Relaxed structures: Y3Ag2Al

In Y3Ag2Al, every Ag atom was replaced by Mg or Cu. Each began in the structure of Y3Ag2Al, and the atoms and the lattice relaxed within its symmetry.

Y3Ag2Al (P4/mmm), relaxed in WC (Quantum ESPRESSO):
{"group": "P4/mmm", "cell": {"a": 3.559, "c": 10.875}, "sites": [["Ag", "2h", 0.5, 0.5, 0.1705], ["Al", "1d", 0.5, 0.5, 0.5], ["Y", "1a", 0, 0, 0], ["Y", "2g", 0, 0, 0.3335]]}

Y3Ag2Al (P4/mmm), relaxed in rev-vdW-DF2 (CP2K):
{"group": "P4/mmm", "cell": {"a": 3.589, "c": 10.986}, "sites": [["Ag", "2h", 0.5, 0.5, 0.1691], ["Al", "1d", 0.5, 0.5, 0.5], ["Y", "1a", 0, 0, 0], ["Y", "2g", 0, 0, 0.3341]]}

Y3Mg2Al (P4/mmm), relaxed in PBEsol (our DFT code):
{"group": "P4/mmm", "cell": {"a": 3.678, "c": 11.178}, "sites": [["Al", "1d", 0.5, 0.5, 0.5], ["Mg", "2h", 0.5, 0.5, 0.1713], ["Y", "1a", 0, 0, 0], ["Y", "2g", 0, 0, 0.345]]}

Y3Mg2Al (P4/mmm), relaxed in WC (Quantum ESPRESSO):
{"group": "P4/mmm", "cell": {"a": 3.679, "c": 11.18}, "sites": [["Al", "1d", 0.5, 0.5, 0.5], ["Mg", "2h", 0.5, 0.5, 0.1712], ["Y", "1a", 0, 0, 0], ["Y", "2g", 0, 0, 0.3452]]}

Y3Mg2Al (P4/mmm), relaxed in rev-vdW-DF2 (CP2K):
{"group": "P4/mmm", "cell": {"a": 3.703, "c": 11.37}, "sites": [["Al", "1d", 0.5, 0.5, 0.5], ["Mg", "2h", 0.5, 0.5, 0.1703], ["Y", "1a", 0, 0, 0], ["Y", "2g", 0, 0, 0.3459]]}

Y3Cu2Al (P4/mmm), relaxed in WC (Quantum ESPRESSO):
{"group": "P4/mmm", "cell": {"a": 3.441, "c": 10.611}, "sites": [["Al", "1d", 0.5, 0.5, 0.5], ["Cu", "2h", 0.5, 0.5, 0.1642], ["Y", "1a", 0, 0, 0], ["Y", "2g", 0, 0, 0.3218]]}

Y3Cu2Al (P4/mmm), relaxed in rev-vdW-DF2 (CP2K):
{"group": "P4/mmm", "cell": {"a": 3.481, "c": 10.721}, "sites": [["Al", "1d", 0.5, 0.5, 0.5], ["Cu", "2h", 0.5, 0.5, 0.1633], ["Y", "1a", 0, 0, 0], ["Y", "2g", 0, 0, 0.3226]]}

Y3Mg2Al (P4/mmm), held on the lattice of Y3Ag2Al, relaxed in r2SCAN (our DFT code):
{"group": "P4/mmm", "cell": {"a": 3.601, "c": 10.983}, "sites": [["Al", "1d", 0.5, 0.5, 0.5], ["Mg", "2h", 0.5, 0.5, 0.1707], ["Y", "1a", 0, 0, 0], ["Y", "2g", 0, 0, 0.3431]]}

Y3Mg2Al (P4/mmm), held on the lattice of Y3Ag2Al, relaxed in PBEsol (our DFT code):
{"group": "P4/mmm", "cell": {"a": 3.557, "c": 10.872}, "sites": [["Al", "1d", 0.5, 0.5, 0.5], ["Mg", "2h", 0.5, 0.5, 0.1705], ["Y", "1a", 0, 0, 0], ["Y", "2g", 0, 0, 0.343]]}

Y3Mg2Al (P4/mmm), held on the lattice of Y3Ag2Al, relaxed in WC (Quantum ESPRESSO):
{"group": "P4/mmm", "cell": {"a": 3.559, "c": 10.874}, "sites": [["Al", "1d", 0.5, 0.5, 0.5], ["Mg", "2h", 0.5, 0.5, 0.1704], ["Y", "1a", 0, 0, 0], ["Y", "2g", 0, 0, 0.3431]]}

Y3Mg2Al (P4/mmm), held on the lattice of Y3Ag2Al, relaxed in rev-vdW-DF2 (CP2K):
{"group": "P4/mmm", "cell": {"a": 3.59, "c": 10.984}, "sites": [["Al", "1d", 0.5, 0.5, 0.5], ["Mg", "2h", 0.5, 0.5, 0.1703], ["Y", "1a", 0, 0, 0], ["Y", "2g", 0, 0, 0.3439]]}
